Relaxed structures: Cu2O

Hydrostatic pressure was applied to Cu2O. The atoms and the lattice relaxed at each pressure.

Cu2O (Pn-3m), at 5 GPa, relaxed in PBEsol (VASP):
{"group": "Pn-3m", "origin": 2, "cell": {"a": 4.182}, "sites": [["Cu", "4c", 0, 0, 0.5], ["O", "2a", 0.25, 0.25, 0.25]]}

Cu2O (Pn-3m), at 5 GPa, relaxed in r2SCAN (VASP):
{"group": "Pn-3m", "origin": 2, "cell": {"a": 4.207}, "sites": [["Cu", "4c", 0, 0, 0.5], ["O", "2a", 0.25, 0.25, 0.25]]}

Cu2O (Pn-3m), at 10 GPa, relaxed in PBEsol (VASP):
{"group": "Pn-3m", "origin": 2, "cell": {"a": 4.14}, "sites": [["Cu", "4c", 0, 0, 0.5], ["O", "2a", 0.25, 0.25, 0.25]]}

Cu2O (Pn-3m), at 10 GPa, relaxed in r2SCAN (VASP):
{"group": "Pn-3m", "origin": 2, "cell": {"a": 4.163}, "sites": [["Cu", "4c", 0, 0, 0.5], ["O", "2a", 0.25, 0.25, 0.25]]}

Cu2O (Pn-3m), at 15 GPa, relaxed in PBEsol (VASP):
{"group": "Pn-3m", "origin": 2, "cell": {"a": 4.103}, "sites": [["Cu", "4c", 0, 0, 0.5], ["O", "2a", 0.25, 0.25, 0.25]]}

Cu2O (Pn-3m), at 15 GPa, relaxed in r2SCAN (VASP):
{"group": "Pn-3m", "origin": 2, "cell": {"a": 4.125}, "sites": [["Cu", "4c", 0, 0, 0.5], ["O", "2a", 0.25, 0.25, 0.25]]}

Cu2O (Pn-3m), at 20 GPa, relaxed in PBEsol (VASP):
{"group": "Pn-3m", "origin": 2, "cell": {"a": 4.07}, "sites": [["Cu", "4c", 0, 0, 0.5], ["O", "2a", 0.25, 0.25, 0.25]]}

Cu2O (Pn-3m), at 20 GPa, relaxed in r2SCAN (VASP):
{"group": "Pn-3m", "origin": 2, "cell": {"a": 4.091}, "sites": [["Cu", "4c", 0, 0, 0.5], ["O", "2a", 0.25, 0.25, 0.25]]}
